Relaxed structures: ZrTi3O8

One point defect at a time was put into ZrTi3O8: O vacancy (site 1 of 3); Ti vacancy (site 2 of 2). The perfect cell has 36 atoms. Its lattice was held, and the atoms relaxed.

A neutral O vacancy (site 1 of 3) in ZrTi3O8 (C222), 36-atom cell, spin-polarized, relaxed in PBEsol (Quantum ESPRESSO):
35
Lattice="5.4042 0 -5.4128 -2.7021 -4.9398 -5.4128 -2.7021 4.9398 -5.4128" pbc="T T T"
Ti 1.342 -2.458 -12.215
O -1.373 0.481 -12.218
O 1.507 -0.485 -12.133
O -0.054 -2.104 -10.863
O 2.685 -2.824 -10.803
Zr 0.009 -0.003 -10.799
O -0.017 2.116 -10.811
O 2.682 2.855 -10.846
Ti -1.362 -2.507 -9.455
O -4.027 0.476 -9.422
O 1.4 0.52 -9.422
Ti 1.355 2.493 -9.445
O 1.304 4.477 -9.421
O -1.283 -0.495 -9.282
Ti -2.726 -0.034 -8.152
Ti 0.019 -4.914 -8.106
O 0.027 -2.901 -8.142
O -2.718 -2.1 -8.145
O 2.771 -2.051 -8.066
Ti 2.692 -0.001 -8.143
O -2.615 1.947 -8.071
O 2.705 2.086 -8.132
O 0.007 2.906 -8.117
O 1.286 -0.488 -6.904
Ti 1.362 -2.466 -6.784
O 3.985 0.491 -6.837
Ti -1.345 2.545 -6.806
O -1.306 4.512 -6.817
O -0.05 2.073 -5.459
O -0.002 -2.121 -5.399
Zr 0.004 -0.004 -5.398
Zr 5.372 0.02 -5.429
O -1.464 -0.488 -4.092
Ti -1.34 -2.514 -4.019
O 1.371 0.468 -4.024
